In2Ga2Sb3P (R3m)

In2Ga2Sb3P was derived from InGaP2 (R3m; itself made from InP by substitution) by replacing 75% of the P by Sb in an ordered pattern. Its cell repeats the parent's along one axis only, so it is a superlattice, whose gap and energy can be far from those of a well-mixed alloy.

We optimised the atoms and lattice with plane-wave PBE in our DFT code, keeping the symmetry. For comparison we relaxed it with the machine-learned potential SevenNet-l3i5.

Computing times, on virtual CPUs of a shared Intel Xeon (Granite Rapids) server
Method | k-points | One run
PBE (our DFT code) | 5×5×5 | 70 s on 1 CPU
HSE06 (VASP) | 3×3×3 | not given
SevenNet-l3i5 | n/a | under 1 s on 1 CPU
One run is the wall time to compute the 8-atom cell from scratch, at fixed geometry with those k-points, plus any analysis of its bands, orbitals and charges, which differs between methods.

The formation energy's elemental references include orthorhombic P.

data_In2Ga2Sb3P
_symmetry_space_group_name_H-M 'R3m'
_symmetry_Int_Tables_number 160
_cell_length_a 4.432
_cell_length_b 4.432
_cell_length_c 43.281
_cell_angle_alpha 90
_cell_angle_beta 90
_cell_angle_gamma 120
loop_
_atom_site_label
_atom_site_fract_x
_atom_site_fract_y
_atom_site_fract_z
Sb1 0 0 0.939
Sb2 0 0 0.4317
P1 0 0 0.6894
Sb3 0 0 0.1902
Ga1 0 0 0.7446
Ga2 0 0 0.2521
In1 0 0 0.0056
In2 0 0 0.4974

Formation energy (eV/atom): PBE gives −0.138, SevenNet-l3i5 gives −0.151
Volume per atom (Å³): PBE gives 30.68, SevenNet-l3i5 gives 30.53
Bulk modulus (GPa): PBE gives 44, SevenNet-l3i5 gives 36

It has no band gap in PBE.

At 0 K, PBE finds no imaginary vibration at the zone centre, though local-orbital PBE in the program CP2K finds it unstable, with imaginary vibration at the zone centre (down to 57i cm⁻¹).